Relaxed structures: Co5Ag2Cu

In Co5Ag2Cu, every Ag atom was replaced by Al, Ni or Pt. Each began in the structure of Co5Ag2Cu, and the atoms and the lattice relaxed within its symmetry.

Co5Ag2Cu (P3m1), spin-polarized, relaxed in LDA (SIESTA):
{"group": "P3m1", "cell": {"a": 2.563, "c": 16.64}, "sites": [["Ag", "1c", "2/3", "1/3", 0.1987], ["Ag", "1c", "2/3", "1/3", 0.9283], ["Co", "1b", "1/3", "2/3", 0.0636], ["Co", "1b", "1/3", "2/3", 0.3353], ["Co", "1b", "1/3", "2/3", 0.5623], ["Co", "1c", "2/3", "1/3", 0.446], ["Co", "1c", "2/3", "1/3", 0.6733], ["Cu", "1b", "1/3", "2/3", 0.7925]]}

Co5Al2Cu (P3m1), spin-polarized, relaxed in LDA (SIESTA):
{"group": "P3m1", "cell": {"a": 2.55, "c": 15.495}, "sites": [["Al", "1c", "2/3", "1/3", 0.1897], ["Al", "1c", "2/3", "1/3", 0.9439], ["Co", "1b", "1/3", "2/3", 0.0666], ["Co", "1b", "1/3", "2/3", 0.3148], ["Co", "1b", "1/3", "2/3", 0.5593], ["Co", "1c", "2/3", "1/3", 0.436], ["Co", "1c", "2/3", "1/3", 0.6797], ["Cu", "1b", "1/3", "2/3", 0.81]]}

Co5Ni2Cu (P3m1), spin-polarized, relaxed in LDA (SIESTA):
{"group": "P3m1", "cell": {"a": 2.429, "c": 15.843}, "sites": [["Co", "1b", "1/3", "2/3", 0.0646], ["Co", "1b", "1/3", "2/3", 0.3137], ["Co", "1b", "1/3", "2/3", 0.5611], ["Co", "1c", "2/3", "1/3", 0.4362], ["Co", "1c", "2/3", "1/3", 0.682], ["Cu", "1b", "1/3", "2/3", 0.8121], ["Ni", "1c", "2/3", "1/3", 0.1889], ["Ni", "1c", "2/3", "1/3", 0.9413]]}

Co5Pt2Cu (P3m1), spin-polarized, relaxed in LDA (SIESTA):
{"group": "P3m1", "cell": {"a": 2.577, "c": 16.232}, "sites": [["Co", "1b", "1/3", "2/3", 0.0647], ["Co", "1b", "1/3", "2/3", 0.3288], ["Co", "1b", "1/3", "2/3", 0.5617], ["Co", "1c", "2/3", "1/3", 0.4434], ["Co", "1c", "2/3", "1/3", 0.6752], ["Cu", "1b", "1/3", "2/3", 0.7969], ["Pt", "1c", "2/3", "1/3", 0.1962], ["Pt", "1c", "2/3", "1/3", 0.9333]]}

Co5Ni2Cu (P3m1), held on the lattice of Co5Ag2Cu, spin-polarized, relaxed in PBEsol (GPAW):
{"group": "P3m1", "cell": {"a": 2.586, "c": 16.941}, "sites": [["Co", "1b", "1/3", "2/3", 0.0667], ["Co", "1b", "1/3", "2/3", 0.3143], ["Co", "1b", "1/3", "2/3", 0.5595], ["Co", "1c", "2/3", "1/3", 0.4337], ["Co", "1c", "2/3", "1/3", 0.6775], ["Cu", "1b", "1/3", "2/3", 0.8125], ["Ni", "1c", "2/3", "1/3", 0.19], ["Ni", "1c", "2/3", "1/3", 0.9459]]}

Co5Ni2Cu (P3m1), held on the lattice of Co5Ag2Cu, spin-polarized, relaxed in LDA (SIESTA):
{"group": "P3m1", "cell": {"a": 2.563, "c": 16.639}, "sites": [["Co", "1b", "1/3", "2/3", 0.0662], ["Co", "1b", "1/3", "2/3", 0.3144], ["Co", "1b", "1/3", "2/3", 0.5602], ["Co", "1c", "2/3", "1/3", 0.4343], ["Co", "1c", "2/3", "1/3", 0.6782], ["Cu", "1b", "1/3", "2/3", 0.8122], ["Ni", "1c", "2/3", "1/3", 0.1897], ["Ni", "1c", "2/3", "1/3", 0.9448]]}
